Relaxed structures: ZnGaPS

In ZnGaPS, one S atom in 7 was replaced by N, As or Se. All runs used one cell of 28 atoms, in which the atoms and the lattice relaxed.

N substituting for S in ZnGaPS (R3m), 1 in 7, relaxed in r2SCAN (VASP):
{"group": "R3", "cell": {"a": 10.009, "c": 18.653}, "sites": [["Ga", "3a", 0, 0, 0.6619], ["Ga", "9b", 0.0476, 0.2401, 0.3081], ["Ga", "9b", 0.1417, 0.7131, 0.6439], ["N", "3a", 0, 0, 0.7644], ["P", "3a", 0, 0, 0.2676], ["P", "9b", 0.0463, 0.2348, 0.9316], ["P", "9b", 0.148, 0.7123, 0.2702], ["S", "9b", 0.051, 0.2445, 0.4326], ["S", "9b", 0.1413, 0.7182, 0.7678], ["Zn", "3a", 0, 0, 0.1431], ["Zn", "9b", 0.0393, 0.1995, 0.8053], ["Zn", "9b", 0.1473, 0.7164, 0.1448]]}

N substituting for S in ZnGaPS (R3m), 1 in 7, relaxed in PBEsol (VASP):
{"group": "R3", "cell": {"a": 9.966, "c": 18.582}, "sites": [["Ga", "3a", 0, 0, 0.3378], ["Ga", "9b", 0.0463, 0.8083, 0.0227], ["Ga", "9b", 0.1409, 0.4263, 0.3583], ["N", "3a", 0, 0, 0.2352], ["P", "3a", 0, 0, 0.7326], ["P", "9b", 0.0452, 0.8151, 0.3968], ["P", "9b", 0.1447, 0.4317, 0.7354], ["S", "9b", 0.0518, 0.808, 0.8984], ["S", "9b", 0.1394, 0.4217, 0.2337], ["Zn", "3a", 0, 0, 0.8572], ["Zn", "9b", 0.0496, 0.8139, 0.5223], ["Zn", "9b", 0.173, 0.4665, 0.8615]]}

As substituting for S in ZnGaPS (R3m), 1 in 7, relaxed in r2SCAN (VASP):
{"group": "R3", "cell": {"a": 10.149, "c": 18.968}, "sites": [["As", "3a", 0, 0, 0.768], ["Ga", "3a", 0, 0, 0.6432], ["Ga", "9b", 0.0494, 0.2388, 0.3099], ["Ga", "9b", 0.1433, 0.7147, 0.6418], ["P", "3a", 0, 0, 0.2686], ["P", "9b", 0.0483, 0.2405, 0.9355], ["P", "9b", 0.1421, 0.7141, 0.267], ["S", "9b", 0.0453, 0.2352, 0.4333], ["S", "9b", 0.1445, 0.7132, 0.7656], ["Zn", "3a", 0, 0, 0.1449], ["Zn", "9b", 0.0485, 0.2414, 0.8116], ["Zn", "9b", 0.1397, 0.7125, 0.1438]]}

As substituting for S in ZnGaPS (R3m), 1 in 7, relaxed in PBEsol (VASP):
{"group": "R3", "cell": {"a": 10.108, "c": 18.893}, "sites": [["As", "3a", 0, 0, 0.1973], ["Ga", "3a", 0, 0, 0.072], ["Ga", "9b", 0.0496, 0.2388, 0.7387], ["Ga", "9b", 0.1434, 0.715, 0.0704], ["P", "3a", 0, 0, 0.6967], ["P", "9b", 0.0487, 0.2409, 0.3639], ["P", "9b", 0.1424, 0.7142, 0.6953], ["S", "9b", 0.0454, 0.2352, 0.8622], ["S", "9b", 0.1443, 0.7132, 0.1943], ["Zn", "3a", 0, 0, 0.5729], ["Zn", "9b", 0.0487, 0.2424, 0.2401], ["Zn", "9b", 0.14, 0.7128, 0.5721]]}

Se substituting for S in ZnGaPS (R3m), 1 in 7, relaxed in r2SCAN (VASP):
{"group": "R3", "cell": {"a": 10.172, "c": 18.915}, "sites": [["Ga", "3a", 0, 0, 0.0664], ["Ga", "9b", 0.0479, 0.2379, 0.7375], ["Ga", "9b", 0.1431, 0.7147, 0.0701], ["P", "3a", 0, 0, 0.6975], ["P", "9b", 0.048, 0.2393, 0.3647], ["P", "9b", 0.1417, 0.7146, 0.6965], ["S", "9b", 0.0458, 0.2356, 0.8618], ["S", "9b", 0.1439, 0.7135, 0.1945], ["Se", "3a", 0, 0, 0.1955], ["Zn", "3a", 0, 0, 0.5736], ["Zn", "9b", 0.0488, 0.2467, 0.2412], ["Zn", "9b", 0.1403, 0.7128, 0.5728]]}

Se substituting for S in ZnGaPS (R3m), 1 in 7, relaxed in PBEsol (VASP):
{"group": "R3", "cell": {"a": 10.135, "c": 18.828}, "sites": [["Ga", "3a", 0, 0, 0.638], ["Ga", "9b", 0.048, 0.2378, 0.3092], ["Ga", "9b", 0.1432, 0.7148, 0.6414], ["P", "3a", 0, 0, 0.2687], ["P", "9b", 0.0482, 0.2395, 0.9359], ["P", "9b", 0.1418, 0.7147, 0.2677], ["S", "9b", 0.046, 0.2357, 0.4336], ["S", "9b", 0.1436, 0.713, 0.7661], ["Se", "3a", 0, 0, 0.7675], ["Zn", "3a", 0, 0, 0.1445], ["Zn", "9b", 0.0497, 0.2476, 0.8124], ["Zn", "9b", 0.1409, 0.7132, 0.144]]}
